Relaxed structures: Pb3MoO6

Biaxial strain was applied to Pb3MoO6 in the (001) plane. Positive strain is tensile. Indices refer to the conventional cell of the ordered crystal (C2/m). The atoms and the rest of the lattice relaxed, so that the only stress is the imposed one.

Pb3MoO6 (C2/m), unstable to distortion according to a learned potential, relaxed in MS2 (VASP):
{"group": "C2/m", "cell": {"a": 9.907, "b": 5.754, "c": 6.246, "beta": 122.19}, "sites": [["Mo", "2d", 0, 0.5, 0.5], ["O", "4i", 0.2017, 0.5, 0.8014], ["O", "8j", 0.0755, 0.2612, 0.3634], ["Pb", "2a", 0, 0, 0], ["Pb", "4i", 0.2422, 0, 0.7]]}

Pb3MoO6 (C2/m), -1% biaxial strain in the (001) plane, relaxed in HSE06 (VASP):
{"group": "C2/m", "cell": {"a": 9.829, "b": 5.718, "c": 6.399, "beta": 121.18}, "sites": [["Mo", "2d", 0, 0.5, 0.5], ["O", "4i", 0.1984, 0.5, 0.7825], ["O", "8j", 0.0741, 0.2605, 0.3644], ["Pb", "2a", 0, 0, 0], ["Pb", "4i", 0.2365, 0, 0.6872]]}

Pb3MoO6 (C2/m), -1% biaxial strain in the (001) plane, relaxed in PBEsol (VASP):
{"group": "C2/m", "cell": {"a": 9.847, "b": 5.716, "c": 6.274, "beta": 121.57}, "sites": [["Mo", "2d", 0, 0.5, 0.5], ["O", "4i", 0.2005, 0.5, 0.7979], ["O", "8j", 0.0754, 0.2603, 0.3642], ["Pb", "2a", 0, 0, 0], ["Pb", "4i", 0.2401, 0, 0.7001]]}

Pb3MoO6 (C2/m), -1% biaxial strain in the (001) plane, relaxed in r2SCAN (VASP):
{"group": "C2/m", "cell": {"a": 9.875, "b": 5.731, "c": 6.362, "beta": 121.42}, "sites": [["Mo", "2d", 0, 0.5, 0.5], ["O", "4i", 0.1998, 0.5, 0.7903], ["O", "8j", 0.0749, 0.2598, 0.3646], ["Pb", "2a", 0, 0, 0], ["Pb", "4i", 0.2386, 0, 0.6948]]}

Pb3MoO6 (C2/m), -2% biaxial strain in the (001) plane, relaxed in HSE06 (VASP):
{"group": "C2/m", "cell": {"a": 9.73, "b": 5.66, "c": 6.427, "beta": 120.52}, "sites": [["Mo", "2d", 0, 0.5, 0.5], ["O", "4i", 0.198, 0.5, 0.779], ["O", "8j", 0.0747, 0.2585, 0.3647], ["Pb", "2a", 0, 0, 0], ["Pb", "4i", 0.2351, 0, 0.6871]]}

Pb3MoO6 (C2/m), -2% biaxial strain in the (001) plane, relaxed in PBEsol (VASP):
{"group": "C2/m", "cell": {"a": 9.747, "b": 5.659, "c": 6.306, "beta": 120.81}, "sites": [["Mo", "2d", 0, 0.5, 0.5], ["O", "4i", 0.1998, 0.5, 0.7931], ["O", "8j", 0.076, 0.2581, 0.3641], ["Pb", "2a", 0, 0, 0], ["Pb", "4i", 0.2382, 0, 0.6989]]}

Pb3MoO6 (C2/m), -2% biaxial strain in the (001) plane, relaxed in r2SCAN (VASP):
{"group": "C2/m", "cell": {"a": 9.775, "b": 5.673, "c": 6.391, "beta": 120.7}, "sites": [["Mo", "2d", 0, 0.5, 0.5], ["O", "4i", 0.1993, 0.5, 0.7864], ["O", "8j", 0.0755, 0.2578, 0.3647], ["Pb", "2a", 0, 0, 0], ["Pb", "4i", 0.237, 0, 0.6942]]}

Pb3MoO6 (C2/m), -3% biaxial strain in the (001) plane, relaxed in HSE06 (VASP):
{"group": "C2/m", "cell": {"a": 9.631, "b": 5.602, "c": 6.451, "beta": 119.86}, "sites": [["Mo", "2d", 0, 0.5, 0.5], ["O", "4i", 0.1977, 0.5, 0.7761], ["O", "8j", 0.0753, 0.2566, 0.3649], ["Pb", "2a", 0, 0, 0], ["Pb", "4i", 0.2337, 0, 0.6875]]}

Pb3MoO6 (C2/m), -3% biaxial strain in the (001) plane, relaxed in PBEsol (VASP):
{"group": "C2/m", "cell": {"a": 9.648, "b": 5.601, "c": 6.336, "beta": 120.08}, "sites": [["Mo", "2d", 0, 0.5, 0.5], ["O", "4i", 0.1992, 0.5, 0.7891], ["O", "8j", 0.0766, 0.256, 0.3642], ["Pb", "2a", 0, 0, 0], ["Pb", "4i", 0.2364, 0, 0.6984]]}

Pb3MoO6 (C2/m), -3% biaxial strain in the (001) plane, relaxed in r2SCAN (VASP):
{"group": "C2/m", "cell": {"a": 9.675, "b": 5.615, "c": 6.418, "beta": 120.01}, "sites": [["Mo", "2d", 0, 0.5, 0.5], ["O", "4i", 0.1988, 0.5, 0.7829], ["O", "8j", 0.0761, 0.2558, 0.3649], ["Pb", "2a", 0, 0, 0], ["Pb", "4i", 0.2355, 0, 0.6942]]}

Pb3MoO6 (C2/m), -3% biaxial strain in the (001) plane, relaxed in MS2 (VASP):
{"group": "C2/m", "cell": {"a": 9.609, "b": 5.581, "c": 6.335, "beta": 119.93}, "sites": [["Mo", "2d", 0, 0.5, 0.5], ["O", "4i", 0.1998, 0.5, 0.7881], ["O", "8j", 0.0772, 0.2549, 0.3634], ["Pb", "2a", 0, 0, 0], ["Pb", "4i", 0.2362, 0, 0.6975]]}

Pb3MoO6 (C2/m), -3% biaxial strain in the (001) plane, other dimensions held, relaxed in HSE06 (VASP):
{"group": "C2/m", "cell": {"a": 9.631, "b": 5.602, "c": 6.317, "beta": 121.09}, "sites": [["Mo", "2d", 0, 0.5, 0.5], ["O", "4i", 0.2, 0.5, 0.7907], ["O", "8j", 0.0759, 0.2575, 0.3659], ["Pb", "2a", 0, 0, 0], ["Pb", "4i", 0.2383, 0, 0.7]]}

Pb3MoO6 (C2/m), -3% biaxial strain in the (001) plane, other dimensions held, relaxed in PBEsol (VASP):
{"group": "C2/m", "cell": {"a": 9.648, "b": 5.601, "c": 6.187, "beta": 121.56}, "sites": [["Mo", "2d", 0, 0.5, 0.5], ["O", "4i", 0.2029, 0.5, 0.8066], ["O", "8j", 0.0769, 0.2574, 0.3653], ["Pb", "2a", 0, 0, 0], ["Pb", "4i", 0.242, 0, 0.7133]]}

Pb3MoO6 (C2/m), -3% biaxial strain in the (001) plane, other dimensions held, relaxed in r2SCAN (VASP):
{"group": "C2/m", "cell": {"a": 9.675, "b": 5.615, "c": 6.275, "beta": 121.38}, "sites": [["Mo", "2d", 0, 0.5, 0.5], ["O", "4i", 0.2019, 0.5, 0.7991], ["O", "8j", 0.0765, 0.2569, 0.3659], ["Pb", "2a", 0, 0, 0], ["Pb", "4i", 0.2405, 0, 0.7078]]}
